Relaxed structures: Cd4Zn2Se3Te3

In Cd4Zn2Se3Te3, one Cd atom in 12 (site 4 of 4) was replaced by Ag, In or Hg. All runs used one cell of 36 atoms, in which the atoms and the lattice relaxed.

Cd4Zn2Se3Te3 (P3m1), relaxed in r2SCAN:
{"group": "P3m1", "cell": {"a": 4.374, "c": 21.582}, "sites": [["Cd", "1a", 0, 0, 0.1601], ["Cd", "1a", 0, 0, 0.508], ["Cd", "1b", "1/3", "2/3", 0.3446], ["Cd", "1b", "1/3", "2/3", 0.997], ["Se", "1a", 0, 0, 0.0375], ["Se", "1a", 0, 0, 0.3848], ["Se", "1b", "1/3", "2/3", 0.5479], ["Te", "1a", 0, 0, 0.7022], ["Te", "1b", "1/3", "2/3", 0.2135], ["Te", "1b", "1/3", "2/3", 0.8654], ["Zn", "1a", 0, 0, 0.8253], ["Zn", "1b", "1/3", "2/3", 0.662]]}

Cd4Zn2Se3Te3 (P3m1), relaxed in PBEsol:
{"group": "P3m1", "cell": {"a": 4.335, "c": 21.396}, "sites": [["Cd", "1a", 0, 0, 0.4922], ["Cd", "1a", 0, 0, 0.84], ["Cd", "1b", "1/3", "2/3", 0.0029], ["Cd", "1b", "1/3", "2/3", 0.6556], ["Se", "1a", 0, 0, 0.6154], ["Se", "1a", 0, 0, 0.9625], ["Se", "1b", "1/3", "2/3", 0.4522], ["Te", "1a", 0, 0, 0.2976], ["Te", "1b", "1/3", "2/3", 0.1343], ["Te", "1b", "1/3", "2/3", 0.7866], ["Zn", "1a", 0, 0, 0.1744], ["Zn", "1b", "1/3", "2/3", 0.3378]]}

Cd4Zn2Se3Te3 (P3m1), relaxed in r2SCAN+D4:
{"group": "P3m1", "cell": {"a": 4.355, "c": 21.505}, "sites": [["Cd", "1a", 0, 0, 0.492], ["Cd", "1a", 0, 0, 0.8401], ["Cd", "1c", "2/3", "1/3", 0.0031], ["Cd", "1c", "2/3", "1/3", 0.6554], ["Se", "1a", 0, 0, 0.6151], ["Se", "1a", 0, 0, 0.9626], ["Se", "1c", "2/3", "1/3", 0.452], ["Te", "1a", 0, 0, 0.2978], ["Te", "1c", "2/3", "1/3", 0.1346], ["Te", "1c", "2/3", "1/3", 0.7864], ["Zn", "1a", 0, 0, 0.1747], ["Zn", "1c", "2/3", "1/3", 0.338]]}

Ag substituting for Cd (site 4 of 4) in Cd4Zn2Se3Te3 (P3m1), 1 in 12, relaxed in r2SCAN:
{"group": "P31m", "cell": {"a": 7.531, "c": 21.685}, "sites": [["Ag", "1a", 0, 0, 0.9955], ["Cd", "1a", 0, 0, 0.3436], ["Cd", "2b", "1/3", "2/3", 0.345], ["Cd", "2b", "1/3", "2/3", 0.9987], ["Cd", "3c", 0, 0.6649, 0.1562], ["Cd", "3c", 0, 0.6671, 0.5081], ["Se", "1a", 0, 0, 0.5487], ["Se", "2b", "1/3", "2/3", 0.5482], ["Se", "3c", 0, 0.6674, 0.3853], ["Se", "3c", 0, 0.669, 0.0369], ["Te", "1a", 0, 0, 0.213], ["Te", "1a", 0, 0, 0.8676], ["Te", "2b", "1/3", "2/3", 0.2142], ["Te", "2b", "1/3", "2/3", 0.8664], ["Te", "3c", 0, 0.6662, 0.7028], ["Zn", "1a", 0, 0, 0.6624], ["Zn", "2b", "1/3", "2/3", 0.6619], ["Zn", "3c", 0, 0.6704, 0.8259]]}

Ag substituting for Cd (site 4 of 4) in Cd4Zn2Se3Te3 (P3m1), 1 in 12, relaxed in PBEsol:
{"group": "P31m", "cell": {"a": 7.461, "c": 21.491}, "sites": [["Ag", "1a", 0, 0, 0.9956], ["Cd", "1a", 0, 0, 0.3432], ["Cd", "2b", "1/3", "2/3", 0.3445], ["Cd", "2b", "1/3", "2/3", 0.999], ["Cd", "3c", 0, 0.6651, 0.156], ["Cd", "3c", 0, 0.667, 0.5078], ["Se", "1a", 0, 0, 0.5485], ["Se", "2b", "1/3", "2/3", 0.5482], ["Se", "3c", 0, 0.6673, 0.385], ["Se", "3c", 0, 0.6716, 0.0365], ["Te", "1a", 0, 0, 0.2128], ["Te", "1a", 0, 0, 0.8686], ["Te", "2b", "1/3", "2/3", 0.2139], ["Te", "2b", "1/3", "2/3", 0.8669], ["Te", "3c", 0, 0.6663, 0.7032], ["Zn", "1a", 0, 0, 0.6626], ["Zn", "2b", "1/3", "2/3", 0.6622], ["Zn", "3c", 0, 0.6703, 0.8264]]}

In substituting for Cd (site 4 of 4) in Cd4Zn2Se3Te3 (P3m1), 1 in 12, relaxed in r2SCAN:
{"group": "P31m", "cell": {"a": 7.613, "c": 21.616}, "sites": [["Cd", "1a", 0, 0, 0.3457], ["Cd", "2b", "1/3", "2/3", 0.3461], ["Cd", "2b", "1/3", "2/3", 0.9967], ["Cd", "3c", 0, 0.6661, 0.1619], ["Cd", "3c", 0, 0.6669, 0.508], ["In", "1a", 0, 0, 0.9983], ["Se", "1a", 0, 0, 0.5477], ["Se", "2b", "1/3", "2/3", 0.5474], ["Se", "3c", 0, 0.6635, 0.038], ["Se", "3c", 0, 0.6669, 0.3849], ["Te", "1a", 0, 0, 0.2136], ["Te", "1a", 0, 0, 0.8629], ["Te", "2b", "1/3", "2/3", 0.2142], ["Te", "2b", "1/3", "2/3", 0.8649], ["Te", "3c", 0, 0.6665, 0.7014], ["Zn", "1a", 0, 0, 0.6613], ["Zn", "2b", "1/3", "2/3", 0.661], ["Zn", "3c", 0, 0.6636, 0.824]]}

In substituting for Cd (site 4 of 4) in Cd4Zn2Se3Te3 (P3m1), 1 in 12, relaxed in PBEsol:
{"group": "P31m", "cell": {"a": 7.548, "c": 21.425}, "sites": [["Cd", "1a", 0, 0, 0.3459], ["Cd", "2b", "1/3", "2/3", 0.3457], ["Cd", "2b", "1/3", "2/3", 0.9967], ["Cd", "3c", 0, 0.6666, 0.1619], ["Cd", "3c", 0, 0.6667, 0.5079], ["In", "1a", 0, 0, 0.9981], ["Se", "1a", 0, 0, 0.5474], ["Se", "2b", "1/3", "2/3", 0.5473], ["Se", "3c", 0, 0.6636, 0.0381], ["Se", "3c", 0, 0.6667, 0.3846], ["Te", "1a", 0, 0, 0.2139], ["Te", "1a", 0, 0, 0.8629], ["Te", "2b", "1/3", "2/3", 0.214], ["Te", "2b", "1/3", "2/3", 0.8651], ["Te", "3c", 0, 0.6666, 0.7015], ["Zn", "1a", 0, 0, 0.6614], ["Zn", "2b", "1/3", "2/3", 0.6613], ["Zn", "3c", 0, 0.6634, 0.8243]]}

Hg substituting for Cd (site 4 of 4) in Cd4Zn2Se3Te3 (P3m1), 1 in 12, relaxed in r2SCAN:
{"group": "P31m", "cell": {"a": 7.577, "c": 21.597}, "sites": [["Cd", "1a", 0, 0, 0.3448], ["Cd", "2b", "1/3", "2/3", 0.3446], ["Cd", "2b", "1/3", "2/3", 0.9979], ["Cd", "3c", 0, 0.6667, 0.5079], ["Cd", "3c", 0, 0.6672, 0.1603], ["Hg", "1a", 0, 0, 0.9934], ["Se", "1a", 0, 0, 0.5481], ["Se", "2b", "1/3", "2/3", 0.5479], ["Se", "3c", 0, 0.6661, 0.0379], ["Se", "3c", 0, 0.6666, 0.385], ["Te", "1a", 0, 0, 0.2139], ["Te", "1a", 0, 0, 0.8634], ["Te", "2b", "1/3", "2/3", 0.2136], ["Te", "2b", "1/3", "2/3", 0.866], ["Te", "3c", 0, 0.6664, 0.7021], ["Zn", "1a", 0, 0, 0.662], ["Zn", "2b", "1/3", "2/3", 0.6618], ["Zn", "3c", 0, 0.6641, 0.8252]]}

Hg substituting for Cd (site 4 of 4) in Cd4Zn2Se3Te3 (P3m1), 1 in 12, relaxed in PBEsol:
{"group": "P31m", "cell": {"a": 7.511, "c": 21.41}, "sites": [["Cd", "1a", 0, 0, 0.3445], ["Cd", "2b", "1/3", "2/3", 0.3444], ["Cd", "2b", "1/3", "2/3", 0.9978], ["Cd", "3c", 0, 0.6668, 0.5077], ["Cd", "3c", 0, 0.667, 0.1603], ["Hg", "1a", 0, 0, 0.994], ["Se", "1a", 0, 0, 0.5479], ["Se", "2b", "1/3", "2/3", 0.5477], ["Se", "3c", 0, 0.6661, 0.0379], ["Se", "3c", 0, 0.6667, 0.3847], ["Te", "1a", 0, 0, 0.2137], ["Te", "1a", 0, 0, 0.8638], ["Te", "2b", "1/3", "2/3", 0.2136], ["Te", "2b", "1/3", "2/3", 0.8661], ["Te", "3c", 0, 0.6664, 0.7023], ["Zn", "1a", 0, 0, 0.6622], ["Zn", "2b", "1/3", "2/3", 0.662], ["Zn", "3c", 0, 0.6645, 0.8254]]}

Hg substituting for Cd (site 4 of 4) in Cd4Zn2Se3Te3 (P3m1), 1 in 12, relaxed in r2SCAN+D4:
{"group": "P31m", "cell": {"a": 7.543, "c": 21.52}, "sites": [["Cd", "1a", 0, 0, 0.3449], ["Cd", "2b", "1/3", "2/3", 0.3446], ["Cd", "2b", "1/3", "2/3", 0.9978], ["Cd", "3c", 0, 0.6667, 0.508], ["Cd", "3c", 0, 0.6673, 0.1602], ["Hg", "1a", 0, 0, 0.9931], ["Se", "1a", 0, 0, 0.5482], ["Se", "2b", "1/3", "2/3", 0.548], ["Se", "3c", 0, 0.6662, 0.0379], ["Se", "3c", 0, 0.6666, 0.3851], ["Te", "1a", 0, 0, 0.2141], ["Te", "1a", 0, 0, 0.8633], ["Te", "2b", "1/3", "2/3", 0.2137], ["Te", "2b", "1/3", "2/3", 0.866], ["Te", "3c", 0, 0.6664, 0.7022], ["Zn", "1a", 0, 0, 0.6621], ["Zn", "2b", "1/3", "2/3", 0.6619], ["Zn", "3c", 0, 0.6641, 0.8252]]}
